Relaxed structures: B3PAs2

Biaxial strain was applied to B3PAs2 in the (100) plane. Positive strain is tensile. Indices refer to the conventional cell of the ordered crystal (Imm2). On the cubic axes of the simpler crystal in which P and As aren't told apart, (100) is of the type {110}. The atoms and the rest of the lattice relaxed, so that the only stress is the imposed one.

B3PAs2 (Imm2), relaxed in PBEsol+D3(BJ) (Quantum ESPRESSO):
{"group": "Imm2", "cell": {"a": 3.293, "b": 9.878, "c": 4.659}, "sites": [["As", "4d", 0, 0.3344, 0.9994], ["B", "2b", 0, 0.5, 0.2681], ["B", "4d", 0, 0.1603, 0.2409], ["P", "2a", 0, 0, 0.0013]]}

B3PAs2 (Imm2), relaxed in rev-vdW-DF2 (CP2K):
{"group": "Imm2", "cell": {"a": 3.341, "b": 10.025, "c": 4.729}, "sites": [["As", "4d", 0, 0.3344, 0.9992], ["B", "2b", 0, 0.5, 0.2689], ["B", "4d", 0, 0.1599, 0.2404], ["P", "2a", 0, 0, 0.0018]]}

B3PAs2 (Imm2), +0.8% biaxial strain in the (100) plane, relaxed in r2SCAN (VASP):
{"group": "Imm2", "cell": {"a": 3.317, "b": 10.049, "c": 4.74}, "sites": [["As", "4d", 0, 0.3343, 0.0004], ["B", "2b", 0, 0.5, 0.7331], ["B", "4d", 0, 0.1604, 0.7591], ["P", "2a", 0, 0, 0.9978]]}

B3PAs2 (Imm2), +0.8% biaxial strain in the (100) plane, relaxed in PBEsol (VASP):
{"group": "Imm2", "cell": {"a": 3.309, "b": 10.028, "c": 4.729}, "sites": [["As", "4d", 0, 0.1656, 0.9998], ["B", "2a", 0, 0, 0.2673], ["B", "4d", 0, 0.3396, 0.2406], ["P", "2b", 0, 0.5, 0.002]]}

B3PAs2 (Imm2), +0.8% biaxial strain in the (100) plane, relaxed in PBEsol+D3(BJ) (Quantum ESPRESSO):
{"group": "Imm2", "cell": {"a": 3.286, "b": 9.957, "c": 4.695}, "sites": [["As", "4d", 0, 0.3344, 0.0001], ["B", "2b", 0, 0.5, 0.7324], ["B", "4d", 0, 0.1603, 0.7596], ["P", "2a", 0, 0, 0.9982]]}

B3PAs2 (Imm2), +0.8% biaxial strain in the (100) plane, relaxed in rev-vdW-DF2 (CP2K):
{"group": "Imm2", "cell": {"a": 3.335, "b": 10.105, "c": 4.767}, "sites": [["As", "4d", 0, 0.3344, 0.0004], ["B", "2b", 0, 0.5, 0.7315], ["B", "4d", 0, 0.1598, 0.76], ["P", "2a", 0, 0, 0.9978]]}

B3PAs2 (Imm2), +1.6% biaxial strain in the (100) plane, relaxed in r2SCAN (VASP):
{"group": "Imm2", "cell": {"a": 3.311, "b": 10.129, "c": 4.777}, "sites": [["As", "4d", 0, 0.3343, 0.9999], ["B", "2b", 0, 0.5, 0.2666], ["B", "4d", 0, 0.1604, 0.2406], ["P", "2a", 0, 0, 0.0025]]}

B3PAs2 (Imm2), +1.6% biaxial strain in the (100) plane, relaxed in PBEsol (VASP):
{"group": "Imm2", "cell": {"a": 3.302, "b": 10.107, "c": 4.767}, "sites": [["As", "4d", 0, 0.3344, 0.9999], ["B", "2b", 0, 0.5, 0.7331], ["B", "4d", 0, 0.1603, 0.7598], ["P", "2a", 0, 0, 0.9976]]}

B3PAs2 (Imm2), +1.6% biaxial strain in the (100) plane, relaxed in PBEsol+D3(BJ) (Quantum ESPRESSO):
{"group": "Imm2", "cell": {"a": 3.279, "b": 10.036, "c": 4.732}, "sites": [["As", "4d", 0, 0.3344, 0.0003], ["B", "2b", 0, 0.5, 0.2672], ["B", "4d", 0, 0.1603, 0.24], ["P", "2a", 0, 0, 0.0023]]}

B3PAs2 (Imm2), +1.6% biaxial strain in the (100) plane, relaxed in rev-vdW-DF2 (CP2K):
{"group": "Imm2", "cell": {"a": 3.329, "b": 10.185, "c": 4.804}, "sites": [["As", "4d", 0, 0.1656, 0.9998], ["B", "2a", 0, 0, 0.2683], ["B", "4d", 0, 0.3403, 0.2397], ["P", "2b", 0, 0.5, 0.0026]]}

B3PAs2 (Imm2), +2.4% biaxial strain in the (100) plane, relaxed in r2SCAN (VASP):
{"group": "Imm2", "cell": {"a": 3.306, "b": 10.209, "c": 4.815}, "sites": [["As", "4d", 0, 0.3343, 0.0001], ["B", "2b", 0, 0.5, 0.2664], ["B", "4d", 0, 0.1603, 0.2403], ["P", "2a", 0, 0, 0.0028]]}

B3PAs2 (Imm2), +2.4% biaxial strain in the (100) plane, relaxed in PBEsol (VASP):
{"group": "Imm2", "cell": {"a": 3.297, "b": 10.187, "c": 4.804}, "sites": [["As", "4d", 0, 0.3343, 0.0004], ["B", "2b", 0, 0.5, 0.2667], ["B", "4d", 0, 0.1603, 0.2399], ["P", "2a", 0, 0, 0.0028]]}

B3PAs2 (Imm2), +2.4% biaxial strain in the (100) plane, relaxed in PBEsol+D3(BJ) (Quantum ESPRESSO):
{"group": "Imm2", "cell": {"a": 3.273, "b": 10.115, "c": 4.769}, "sites": [["As", "4d", 0, 0.3344, 0.0006], ["B", "2b", 0, 0.5, 0.2668], ["B", "4d", 0, 0.1602, 0.2396], ["P", "2a", 0, 0, 0.0027]]}

B3PAs2 (Imm2), +2.4% biaxial strain in the (100) plane, relaxed in rev-vdW-DF2 (CP2K):
{"group": "Imm2", "cell": {"a": 3.324, "b": 10.265, "c": 4.842}, "sites": [["As", "4d", 0, 0.1656, 0.0001], ["B", "2a", 0, 0, 0.2681], ["B", "4d", 0, 0.3404, 0.2395], ["P", "2b", 0, 0.5, 0.0029]]}

B3PAs2 (Imm2), +2.4% biaxial strain in the (100) plane, other dimensions held, relaxed in r2SCAN (VASP):
{"group": "Imm2", "cell": {"a": 3.323, "b": 10.209, "c": 4.815}, "sites": [["As", "4d", 0, 0.3343, 0.9998], ["B", "2b", 0, 0.5, 0.2666], ["B", "4d", 0, 0.1603, 0.2405], ["P", "2a", 0, 0, 0.0027]]}

B3PAs2 (Imm2), +2.4% biaxial strain in the (100) plane, other dimensions held, relaxed in PBEsol (VASP):
{"group": "Imm2", "cell": {"a": 3.317, "b": 10.187, "c": 4.804}, "sites": [["As", "4d", 0, 0.3343, 0.0001], ["B", "2b", 0, 0.5, 0.2669], ["B", "4d", 0, 0.1603, 0.2402], ["P", "2a", 0, 0, 0.0026]]}

B3PAs2 (Imm2), +2.4% biaxial strain in the (100) plane, other dimensions held, relaxed in PBEsol+D3(BJ) (Quantum ESPRESSO):
{"group": "Imm2", "cell": {"a": 3.293, "b": 10.115, "c": 4.769}, "sites": [["As", "4d", 0, 0.3344, 0.0003], ["B", "2b", 0, 0.5, 0.267], ["B", "4d", 0, 0.1602, 0.2399], ["P", "2a", 0, 0, 0.0025]]}

B3PAs2 (Imm2), +2.4% biaxial strain in the (100) plane, other dimensions held, relaxed in rev-vdW-DF2 (CP2K):
{"group": "Imm2", "cell": {"a": 3.341, "b": 10.265, "c": 4.842}, "sites": [["As", "4d", 0, 0.3344, 0.9998], ["B", "2b", 0, 0.5, 0.2682], ["B", "4d", 0, 0.1596, 0.2397], ["P", "2a", 0, 0, 0.0028]]}
